Relaxed structures: MgTaNbO6

One point defect at a time was put into MgTaNbO6: Ta-on-Mg antisite; Mg-on-Ta antisite. The perfect cell has 36 atoms. Its lattice was held, and the atoms relaxed.

A neutral Ta-on-Mg antisite in MgTaNbO6 (P-421m), 36-atom cell, spin-polarized, relaxed in PBEsol:
36
Lattice="-4.727 4.727 0 -4.727 -4.727 0 4.727 0 9.1651" pbc="T T T"
O -5.689 -3.326 0.663
O -3.765 -1.401 0.663
Nb -7.091 0 0.66
O -5.677 1.414 0.708
O -3.777 3.313 0.708
Nb -2.364 0 0.803
O -3.272 -3.819 2.308
Mg -4.727 -2.364 2.339
O -6.182 -0.909 2.308
O -1.449 -0.915 2.347
O -3.278 0.915 2.347
Mg -4.727 2.364 2.293
Ta -7.091 0 3.711
Ta -2.364 0 3.823
O -3.776 -1.413 3.932
O -5.69 1.401 3.911
O -0.951 1.413 3.932
O -3.764 3.326 3.911
Ta 0 -2.364 5.287
O -1.397 -0.967 5.286
O 1.441 0.923 5.332
O -3.33 0.967 5.286
O -1.441 3.804 5.332
Ta 0 2.364 5.399
Mg -2.364 0 6.846
O -0.933 -3.296 6.852
O -3.825 -1.462 6.864
O 0.933 -1.431 6.852
Ta 2.364 0 6.91
O -0.902 1.462 6.864
O 3.318 -0.954 8.299
O 1.409 0.954 8.299
Nb 0 -2.364 8.485
O -1.416 -0.948 8.46
O -3.311 0.948 8.46
Nb 0 2.364 8.489

A neutral Mg-on-Ta antisite in MgTaNbO6 (P-421m), 36-atom cell, spin-polarized, relaxed in PBEsol:
36
Lattice="-4.727 4.727 0 -4.727 -4.727 0 4.727 0 9.1651" pbc="T T T"
O -5.686 -3.323 0.677
O -3.768 -1.404 0.677
Nb -2.364 0 0.738
O -5.7 1.391 0.703
O -3.754 3.336 0.703
Nb -7.091 0 0.816
Mg -4.727 2.364 2.234
O -3.271 -3.819 2.291
Mg -4.727 -2.364 2.328
O -6.183 -0.908 2.291
O -1.462 -0.901 2.286
O -3.265 0.901 2.286
O -3.75 -1.386 3.826
Ta -2.364 0 3.82
O -0.977 1.386 3.826
Ta -7.091 0 3.908
O -5.673 1.417 3.883
O -3.781 3.31 3.883
O 1.422 0.942 5.249
O -1.422 3.785 5.249
Ta 0 -2.364 5.322
O -1.402 -0.961 5.259
O -3.325 0.961 5.259
Mg 0 2.364 5.341
O -0.897 -3.261 6.865
O 0.897 -1.466 6.865
Mg -2.364 0 6.898
Mg 2.364 0 6.866
O -3.785 -1.421 6.972
O -0.943 1.421 6.972
Nb 0 2.364 8.253
Nb 0 -2.364 8.41
O -1.39 -0.973 8.506
O 3.315 -0.951 8.502
O -3.337 0.973 8.506
O 1.412 0.951 8.502
